Relaxed structures: HfZrAs2S2

In HfZrAs2S2, one As atom in 10 was replaced by P or Ge. All runs used one cell of 30 atoms, in which the atoms and the lattice relaxed.

HfZrAs2S2 (C2), relaxed in r2SCAN:
{"group": "C2", "cell": {"a": 6.258, "b": 12.411, "c": 3.63, "beta": 125.45}, "sites": [["As", "4c", 0.2367, 0.639, 0.236], ["Hf", "2a", 0, 0.0007, 0], ["S", "2b", 0, 0.4282, 0.5], ["S", "2b", 0, 0.854, 0.5], ["Zr", "2a", 0, 0.2777, 0]]}

HfZrAs2S2 (C2), relaxed in PBEsol:
{"group": "C2", "cell": {"a": 6.196, "b": 12.253, "c": 3.562, "beta": 125.07}, "sites": [["As", "4c", 0.2373, 0.639, 0.2371], ["Hf", "2a", 0, 0.0005, 0], ["S", "2b", 0, 0.4314, 0.5], ["S", "2b", 0, 0.8504, 0.5], ["Zr", "2a", 0, 0.2783, 0]]}

HfZrAs2S2 (C2), relaxed in HSE06:
{"group": "C2", "cell": {"a": 6.241, "b": 12.339, "c": 3.619, "beta": 125.42}, "sites": [["As", "4c", 0.2356, 0.6395, 0.2349], ["Hf", "2a", 0, 0.0005, 0], ["S", "2b", 0, 0.4283, 0.5], ["S", "2b", 0, 0.853, 0.5], ["Zr", "2a", 0, 0.2778, 0]]}

HfZrAs2S2 (C2), relaxed in HISS:
{"group": "C2", "cell": {"a": 6.232, "b": 12.311, "c": 3.629, "beta": 125.6}, "sites": [["As", "4c", 0.2344, 0.6395, 0.2338], ["Hf", "2a", 0, 0.0008, 0], ["S", "2b", 0, 0.4273, 0.5], ["S", "2b", 0, 0.8541, 0.5], ["Zr", "2a", 0, 0.2774, 0]]}

P substituting for As in HfZrAs2S2 (C2), 1 in 10, relaxed in r2SCAN:
30
Lattice="-5.4348 -2.5386 -6.1992 -5.4348 -2.5388 6.1993 -7.2455 5.0754 -0.0001" pbc="T T T"
Hf -5.439 -2.541 -6.191
As -7.245 -1.192 -4.478
As -10.87 1.193 -4.475
Zr -9.074 -2.554 -2.771
Zr -5.439 -2.541 -2.756
Zr -9.052 2.545 -2.756
S -12.677 -0.008 -1.815
S -9.05 -0.007 -1.809
S -5.436 -0.004 -1.811
S -10.871 -2.543 -0.891
S -7.254 -2.545 -0.893
S -10.869 2.533 -0.888
S -7.243 2.532 -0.886
Hf -14.487 0.007 0.009
Hf -10.866 0.01 0.008
Hf -7.23 -0.025 0.024
Hf -3.642 -0.018 0.026
As -9.057 -3.744 1.722
As -12.681 -1.317 1.723
As -9.064 -1.344 1.724
P -5.439 -1.313 1.72
As -9.049 1.333 1.723
As -5.432 1.32 1.722
As -12.677 1.415 1.724
As -9.06 3.735 1.724
Zr -10.866 0.01 3.444
Zr -7.233 -0.023 3.43
S -7.256 -2.545 4.393
S -10.868 2.534 4.388
S -9.051 -0.007 5.309

P substituting for As in HfZrAs2S2 (C2), 1 in 10, relaxed in PBEsol:
30
Lattice="-5.3323 -2.5255 -6.1228 -5.3323 -2.5256 6.1228 -7.1092 5.05 -0.0001" pbc="T T T"
As -7.115 -1.189 -4.421
As -10.659 1.193 -4.421
Zr -8.905 -2.543 -2.733
Zr -5.337 -2.528 -2.714
Zr -8.881 2.532 -2.715
S -12.438 -0.01 -1.836
S -8.878 -0.009 -1.83
S -5.334 -0.004 -1.831
S -10.666 -2.53 -0.841
S -7.12 -2.533 -0.844
S -10.664 2.52 -0.839
S -7.106 2.516 -0.836
Hf -14.213 0.007 0.006
Hf -10.662 0.011 0.005
Hf -7.093 -0.025 0.022
Hf -3.574 -0.019 0.024
Hf -0.005 -0.003 0.005
As -8.892 -3.726 1.702
As -12.438 -1.306 1.701
As -8.893 -1.333 1.702
P -5.333 -1.295 1.699
As -8.88 1.324 1.702
As -5.334 1.313 1.702
As -12.443 1.409 1.703
As -8.882 3.719 1.702
Zr -10.662 0.01 3.408
Zr -7.095 -0.024 3.392
S -7.121 -2.533 4.296
S -10.663 2.521 4.291
S -8.88 -0.008 5.281

P substituting for As in HfZrAs2S2 (C2), 1 in 10, relaxed in HSE06:
30
Lattice="-5.4197 -2.5347 -6.1666 -5.4197 -2.5345 6.1665 -7.2235 5.0635 0.0001" pbc="T T T"
As -7.225 -1.185 -4.446
As -10.839 1.183 -4.447
Zr -9.049 -2.552 -2.756
Zr -12.647 2.526 -2.741
Zr -9.025 2.538 -2.741
S -12.641 -0.011 -1.817
S -9.023 -0.009 -1.811
S -5.42 -0.005 -1.813
S -10.84 -2.54 -0.885
S -7.235 -2.542 -0.888
S -10.837 2.526 -0.883
S -7.221 2.524 -0.88
Hf -14.445 0.003 0.007
Hf -10.835 0.008 0.006
Hf -7.21 -0.026 0.022
Hf -3.631 -0.019 0.024
Hf -7.228 5.061 0.007
As -9.032 -3.731 1.72
As -12.645 -1.323 1.719
As -9.039 -1.348 1.72
P -5.425 -1.318 1.717
As -9.02 1.335 1.72
As -5.415 1.324 1.72
As -12.639 1.415 1.721
As -9.034 3.72 1.72
Zr -10.836 0.008 3.426
Zr -7.212 -0.025 3.412
S -7.237 -2.542 4.359
S -10.836 2.527 4.354
S -9.025 -0.009 5.281

Ge substituting for As in HfZrAs2S2 (C2), 1 in 10, relaxed in r2SCAN:
30
Lattice="-5.3842 -2.553 -6.2491 -5.3845 -2.5546 6.2499 -7.1814 5.1125 -0.0005" pbc="T T T"
Hf -12.567 2.557 -6.229
As -7.193 -1.218 -4.516
As -10.789 1.195 -4.515
Zr -12.569 2.556 -2.788
Zr -8.976 2.554 -2.788
Zr -8.972 -2.541 -2.731
S -5.382 0.01 -1.866
S -12.569 0.011 -1.824
S -8.993 0.012 -1.838
S -10.765 -2.543 -0.857
S -7.154 -2.541 -0.88
S -10.783 2.572 -0.902
S -7.184 2.564 -0.898
Hf -14.36 0 0.023
Hf -10.775 -0.002 0.018
Hf -7.175 0.019 -0.035
Hf -3.587 0.013 -0.037
As -8.96 -3.773 1.74
Ge -5.38 -1.363 1.736
As -12.558 -1.349 1.738
As -8.906 -1.348 1.734
As -12.558 1.346 1.738
As -8.979 1.34 1.735
As -5.391 1.309 1.732
As -9.042 3.757 1.735
Zr -10.772 -0.002 3.466
Zr -7.174 0.017 3.516
S -7.154 -2.543 4.409
S -10.778 2.569 4.43
S -8.99 0.009 5.367

Ge substituting for As in HfZrAs2S2 (C2), 1 in 10, relaxed in PBEsol:
30
Lattice="-5.2882 -2.5407 -6.1645 -5.2886 -2.5416 6.1652 -7.0541 5.0884 -0.0002" pbc="T T T"
Hf -12.342 2.545 -6.147
As -7.068 -1.213 -4.45
As -10.593 1.192 -4.449
Zr -8.808 -2.527 -2.685
Zr -12.345 2.544 -2.745
Zr -8.818 2.543 -2.742
S -8.835 0.014 -1.857
S -5.287 0.007 -1.882
S -12.346 0.014 -1.842
S -10.574 -2.534 -0.808
S -7.022 -2.529 -0.826
S -10.594 2.559 -0.846
S -7.056 2.554 -0.846
Hf -14.106 0.001 0.018
Hf -10.583 -0.004 0.014
Hf -7.052 0.021 -0.039
Hf -3.519 0.015 -0.042
As -8.804 -3.757 1.713
Ge -5.284 -1.359 1.714
As -12.335 -1.337 1.714
As -8.745 -1.335 1.713
As -12.337 1.331 1.717
As -8.816 1.331 1.711
As -5.292 1.299 1.709
As -8.882 3.749 1.711
Zr -10.58 -0.003 3.426
Zr -7.05 0.021 3.475
S -7.023 -2.529 4.303
S -10.59 2.556 4.323
S -8.832 0.012 5.333

Ge substituting for As in HfZrAs2S2 (C2), 1 in 10, relaxed in HSE06:
30
Lattice="-5.3481 -2.5472 -6.2346 -5.3482 -2.5481 6.2351 -7.1347 5.1033 -0.0003" pbc="T T T"
Hf -5.35 -2.549 -6.21
As -7.151 -1.211 -4.498
As -10.723 1.186 -4.496
Zr -5.352 -2.549 -2.783
Zr -8.918 2.549 -2.786
Zr -8.913 -2.532 -2.712
S -5.346 0.012 -1.885
S -12.486 0.016 -1.83
S -8.936 0.014 -1.85
S -7.103 -2.533 -0.876
S -10.711 2.57 -0.901
S -7.137 2.563 -0.895
S -10.693 -2.535 -0.842
Hf -14.266 0.001 0.028
Hf -10.703 -0.001 0.021
Hf -7.126 0.026 -0.046
Hf -3.564 0.017 -0.047
As -8.896 -3.758 1.736
As -12.47 -1.354 1.737
As -8.818 -1.351 1.737
Ge -5.343 -1.375 1.736
As -12.474 1.342 1.74
As -8.919 1.344 1.734
As -5.359 1.312 1.731
As -9.007 3.743 1.734
Zr -10.7 -0.001 3.456
Zr -7.124 0.025 3.521
S -7.103 -2.533 4.385
S -10.708 2.567 4.41
S -8.933 0.013 5.359

Ge substituting for As in HfZrAs2S2 (C2), 1 in 10, relaxed in HISS:
30
Lattice="-5.3589 -2.5367 -6.2249 -5.3588 -2.5378 6.2254 -7.1507 5.0863 -0.0005" pbc="T T T"
Hf -5.363 -2.539 -6.2
As -7.164 -1.199 -4.49
As -10.745 1.18 -4.487
Zr -5.364 -2.539 -2.78
Zr -8.937 2.542 -2.782
Zr -8.934 -2.522 -2.716
S -5.356 0.013 -1.867
S -12.511 0.017 -1.816
S -8.952 0.015 -1.833
S -10.715 -2.523 -0.854
S -7.12 -2.524 -0.888
S -10.734 2.562 -0.912
S -7.152 2.553 -0.905
Hf -14.295 0.003 0.028
Hf -10.725 0.002 0.022
Hf -7.138 0.024 -0.038
Hf -3.574 0.017 -0.039
As -8.914 -3.735 1.729
As -12.495 -1.352 1.732
Ge -5.352 -1.371 1.735
As -8.843 -1.349 1.736
As -12.502 1.349 1.737
As -8.942 1.348 1.73
As -5.373 1.318 1.727
As -9.018 3.724 1.729
Zr -10.723 0.002 3.449
Zr -7.136 0.025 3.508
S -7.121 -2.524 4.392
S -10.73 2.558 4.416
S -8.95 0.014 5.338
